Relaxed structures: GeSi4

In GeSi4, one Ge atom in 6 (site 2 of 2) was replaced by As or Sn. All runs used one cell of 30 atoms, in which the atoms and the lattice relaxed.

GeSi4 (Cm), relaxed in r2SCAN (VASP):
{"group": "Cm", "cell": {"a": 6.712, "b": 3.875, "c": 15.975, "beta": 98.05}, "sites": [["Ge", "2a", 0.0499, 0, 0.1494], ["Ge", "2a", 0.35, 0.5, 0.5505], ["Si", "2a", 0.1005, 0, 0.3014], ["Si", "2a", 0.1497, 0.5, 0.949], ["Si", "2a", 0.1993, 0.5, 0.0976], ["Si", "2a", 0.2503, 0, 0.751], ["Si", "2a", 0.3001, 0, 0.9001], ["Si", "2a", 0.4008, 0.5, 0.7024], ["Si", "2a", 0.45, 0, 0.35], ["Si", "2a", 0.4994, 0, 0.4986]]}

GeSi4 (Cm), relaxed in PBEsol (VASP):
{"group": "Cm", "cell": {"a": 6.706, "b": 3.872, "c": 15.961, "beta": 98.05}, "sites": [["Ge", "2a", 0.0498, 0, 0.1495], ["Ge", "2a", 0.3502, 0.5, 0.5505], ["Si", "2a", 0.1004, 0, 0.3014], ["Si", "2a", 0.1497, 0.5, 0.949], ["Si", "2a", 0.1992, 0.5, 0.0976], ["Si", "2a", 0.2503, 0, 0.751], ["Si", "2a", 0.3, 0, 0.9001], ["Si", "2a", 0.4008, 0.5, 0.7024], ["Si", "2a", 0.45, 0, 0.35], ["Si", "2a", 0.4995, 0, 0.4986]]}

As substituting for Ge (site 2 of 2) in GeSi4 (Cm), 1 in 6, relaxed in r2SCAN (VASP):
30
Lattice="-5.8 -3.3486 0.0221 5.8046 -3.3566 -0.0111 1.8882 1.0901 15.8047" pbc="T T T"
Si 0.003 -4.469 0.821
Si -1.936 -1.117 0.817
Si 1.936 -1.12 0.81
Si -3.871 -2.235 1.593
Si 0.001 -2.229 1.583
Si 3.875 -2.242 1.572
Si -3.864 -2.231 3.948
Si -0.004 -2.245 3.939
Si 3.858 -2.238 3.928
Si -1.937 -3.354 4.697
Si 1.931 -3.357 4.686
Si -0.001 -0.001 4.658
Ge -1.96 -3.365 7.085
Ge 1.91 -3.372 7.074
As -0.029 -0.017 7.104
Si 1.929 -1.148 7.943
Si -0.025 -4.46 7.954
Si -1.984 -1.145 7.963
Si -0.028 -4.5 10.295
Si -1.957 -1.13 10.301
Si 1.894 -1.131 10.284
Si 3.835 -2.254 11.042
Si -0.03 -2.257 11.053
Si -3.894 -2.248 11.066
Ge 3.824 -2.261 13.447
Ge -3.908 -2.256 13.474
Ge -0.041 -2.263 13.458
Si -1.973 -3.376 14.29
Si 1.894 -3.377 14.279
Si -0.043 -0.025 14.271

As substituting for Ge (site 2 of 2) in GeSi4 (Cm), 1 in 6, relaxed in PBEsol (VASP):
30
Lattice="-5.7949 -3.3457 0.0235 5.7997 -3.354 -0.0117 1.8837 1.0876 15.79" pbc="T T T"
Si 0.002 -4.465 0.822
Si -1.935 -1.117 0.817
Si 1.934 -1.12 0.811
Si -3.868 -2.233 1.591
Si 0 -2.227 1.581
Si 3.872 -2.241 1.569
Si -3.861 -2.229 3.945
Si -0.004 -2.244 3.935
Si 3.855 -2.236 3.923
Si -1.936 -3.351 4.691
Si 1.93 -3.355 4.679
Si -0.002 -0.001 4.653
Ge -1.959 -3.363 7.076
Ge 1.908 -3.369 7.064
As -0.03 -0.017 7.096
Si -0.025 -4.456 7.948
Si 1.929 -1.148 7.937
Si -1.984 -1.145 7.957
Si -0.029 -4.498 10.288
Si -1.956 -1.129 10.294
Si 1.89 -1.13 10.277
Si -0.031 -2.258 11.044
Si 3.829 -2.252 11.032
Si -3.891 -2.247 11.059
Ge -0.046 -2.264 13.446
Ge 3.816 -2.262 13.434
Ge -3.909 -2.257 13.464
Si -1.975 -3.376 14.279
Si 1.889 -3.376 14.267
Si -0.048 -0.028 14.257

Sn substituting for Ge (site 2 of 2) in GeSi4 (Cm), 1 in 6, relaxed in r2SCAN (VASP):
30
Lattice="-5.8446 -3.3744 0.0002 5.8447 -3.3746 -0.0001 1.9477 1.1245 15.9072" pbc="T T T"
Si 0 -4.506 0.794
Si -1.942 -1.121 0.806
Si 1.942 -1.121 0.794
Si 0.002 -2.264 1.565
Si -3.886 -2.244 1.565
Si 3.885 -2.241 1.565
Si 0.001 -2.267 3.924
Si -3.884 -2.242 3.923
Si 3.882 -2.241 3.924
Si -0.001 0 4.596
Si -1.949 -3.374 4.727
Si 1.948 -3.375 4.726
Ge -1.949 -3.374 7.15
Ge 1.948 -3.376 7.15
Sn 0 0 7.148
Si -0.001 -4.378 8.028
Si -2.053 -1.185 8.029
Si 2.052 -1.186 8.028
Si -0.001 -4.48 10.376
Si -1.965 -1.134 10.376
Si 1.965 -1.136 10.375
Si -3.905 -2.254 11.133
Si 3.904 -2.255 11.14
Si 0 -2.241 11.14
Ge -3.903 -2.253 13.536
Ge 3.903 -2.253 13.546
Ge 0 -2.242 13.547
Si -1.952 -3.372 14.35
Si 1.948 -3.379 14.349
Si 0.004 0.002 14.368

Sn substituting for Ge (site 2 of 2) in GeSi4 (Cm), 1 in 6, relaxed in PBEsol (VASP):
30
Lattice="-5.8387 -3.371 0.0004 5.8387 -3.3711 -0.0002 1.9455 1.1232 15.8901" pbc="T T T"
Si 0 -4.503 0.794
Si -1.939 -1.12 0.809
Si 1.939 -1.12 0.794
Si 0.002 -2.262 1.563
Si -3.883 -2.242 1.563
Si 3.881 -2.238 1.563
Si 0.001 -2.266 3.92
Si -3.879 -2.239 3.92
Si 3.877 -2.237 3.92
Si -0.001 -0.001 4.59
Si -1.947 -3.37 4.722
Si 1.947 -3.372 4.722
Ge -1.947 -3.37 7.14
Ge 1.947 -3.372 7.14
Sn 0 0 7.141
Si -0.001 -4.373 8.02
Si -2.051 -1.184 8.021
Si 2.051 -1.185 8.02
Si -0.002 -4.475 10.365
Si -1.962 -1.133 10.366
Si 1.962 -1.135 10.365
Si -3.902 -2.253 11.12
Si 3.9 -2.253 11.128
Si 0 -2.238 11.128
Ge -3.901 -2.252 13.52
Ge 3.899 -2.252 13.532
Ge -0.001 -2.239 13.532
Si -1.951 -3.369 14.333
Si 1.945 -3.376 14.333
Si 0.003 0.002 14.354
